Ba2V2O7 (Cmcm)

The starting structure is that of Ba2Ta2O7 (Cmcm), with Ta replaced by V.

Method
VASP relaxed the atoms and the lattice in PBE+U, with PBE PAW potentials (O, V_pv, Ba_sv_GW), a 520 eV cutoff, Gaussian smearing of 0.05 eV, U = 3.25 eV on V d and 6×4×6 k-points along the computed cell's own vectors. r2SCAN was run once at that geometry, with no U, from the same starting spins. The spins are collinear and spin–orbit coupling is left out, so no moment has an orbital part. An atom's moment is the part within a sphere round it, so the atoms' moments needn't add up to the cell's.

Computing times, on virtual CPUs of a shared Intel Xeon server
Method | k-points | Work | Runs | Total CPU time
PBE+U (VASP) | 6×4×6 | 1 cell of 22 atoms, relaxed | 7 | 12 h
r2SCAN (VASP) | 6×4×6 | 1 cell of 22 atoms, fixed geometry | 1 | 4.8 h
A total includes any relaxation, mostly from another method's geometry, and further runs for band edges, spin states, other properties or references, whose cells and meshes can differ.

A machine-learned potential finds that the relaxed structure, once disturbed, distorts and gains about 125 meV per atom or more. The PBE+U formation energy is against the pure elements, each relaxed by the same method but with no U on V. It includes the fitted corrections of Wang et al. (2021) that the Materials Project uses: −0.687 eV for each O and −1.700 eV for each V. In a test on known compounds, such values lay typically 0.05 eV per atom from measured enthalpies, and over 0.18 in one case of ten. It doesn't show whether the crystal is stable against other compounds.

Results
Property | Method and value
Net spin moment of the 22-atom cell | PBE+U gives 0.00 μB, r2SCAN gives 0.00 μB
Formation energy | PBE+U gives −2.768 eV/atom
Volume | PBE+U gives 13.53 Å³ per atom

In PBE+U the state given has no atom with a moment of 0.1 μB or more, and a gap at the computed k-points. Its spins started with sizes of 3 μB on V. The crystal was first relaxed from a start with parallel spins, and two other patterns of signs were then tried at that geometry. Both ended with much the same moments as the first. An order that wasn't tried may lie lower. The relaxation kept the symmetry of the atoms and their starting spins. Any distortions of under 0.02 Å were then averaged out.

Structure
The crystal is orthorhombic (Cmcm). Its 22-atom cell in JSON:
{"lattice_angstrom": [[3.8739, 0.0, 0.0], [0.0, 0.0, 5.8187], [1.937, -13.2032, 0.0]], "species": ["O", "O", "O", "O", "O", "O", "O", "O", "O", "O", "O", "O", "O", "O", "V", "V", "V", "V", "Ba", "Ba", "Ba", "Ba"], "fractional": [[0.0, 0.5, 0.0], [0.1037, 0.4799, 0.7925], [0.0, 0.0, 0.0], [0.1037, 0.0201, 0.7925], [0.2092, 0.5241, 0.5816], [0.2092, 0.9759, 0.5816], [0.4475, 0.75, 0.105], [0.3452, 0.25, 0.3095], [0.5525, 0.25, 0.895], [0.7908, 0.0241, 0.4184], [0.7908, 0.4759, 0.4184], [0.8963, 0.5201, 0.2075], [0.6548, 0.75, 0.6905], [0.8963, 0.9799, 0.2075], [0.169, 0.75, 0.662], [0.0583, 0.25, 0.8834], [0.831, 0.25, 0.338], [0.9417, 0.75, 0.1166], [0.3229, 0.75, 0.3543], [0.4482, 0.25, 0.1036], [0.6771, 0.25, 0.6457], [0.5518, 0.75, 0.8964]]}

Spin moments in μB, in the same order of atoms:
PBE+U: 0.00 0.00 0.00 0.00 0.00 0.00 0.00 0.00 0.00 0.00 0.00 0.00 0.00 0.00 0.00 0.00 0.00 0.00 0.00 0.00 0.00 0.00
r2SCAN: 0.00 0.00 0.00 0.00 0.00 0.00 0.00 0.00 0.00 0.00 0.00 0.00 0.00 0.00 0.00 0.00 0.00 0.00 0.00 0.00 0.00 0.00